Monoclinic Rh3Al4 from first principles

Rh3Al4 was modelled from Co3Al4 (Cm; itself made from Al by substitution) by replacing Co by Rh.

Method
VASP relaxed the cell in PBEsol, with PBE PAW potentials (Al, Rh_pv), a 450 eV cutoff, Gaussian smearing of 0.1 eV. A copy was also relaxed with the machine-learned potential MACE-MPA-0.

Computing times, on virtual CPUs of a shared server
Method | k-points | One run
PBEsol (VASP) | 14×14×5 | 3 min on 2 CPUs
r2SCAN (VASP) | 14×14×5 | 6.9 min on 8 CPUs
MACE-MPA-0 | n/a | under 1 s on 1 CPU
One run is the wall time to compute the 7-atom cell from scratch, at fixed geometry with those k-points, plus any analysis of its bands, orbitals and charges, which differs between methods.

The density of states is a broadened average over interpolated bands, and can be 20% or more from the value at the Fermi level itself.

Properties
Property | Method and value
Formation energy (eV/atom) | PBEsol gives −0.754, MACE-MPA-0 gives −0.765
Volume per atom (Å³) | PBEsol gives 14.72, MACE-MPA-0 gives 15.05
Bulk modulus (GPa) | MACE-MPA-0 gives 101
Density of states at E_F (states/eV per atom) | PBEsol gives 0.37

It has no band gap in PBEsol, and the states at the Fermi level are mainly Rh d.

Stability
At 0 K, MACE-MPA-0 finds no imaginary vibration in a supercell of 56 atoms.

Structure
data_Rh3Al4
_symmetry_space_group_name_H-M 'Cm'
_symmetry_Int_Tables_number 8
_cell_length_a 9.045
_cell_length_b 2.862
_cell_length_c 7.967
_cell_angle_alpha 90
_cell_angle_beta 92.22
_cell_angle_gamma 90
loop_
_atom_site_label
_atom_site_fract_x
_atom_site_fract_y
_atom_site_fract_z
Al1 0.0181 0 0.9988
Al2 0.2816 0 0.7818
Al3 0.1002 0 0.4796
Al4 0.7463 0 0.2179
Rh1 0.5549 0 0.7477
Rh2 0.8284 0 0.5272
Rh3 0.4706 0 0.247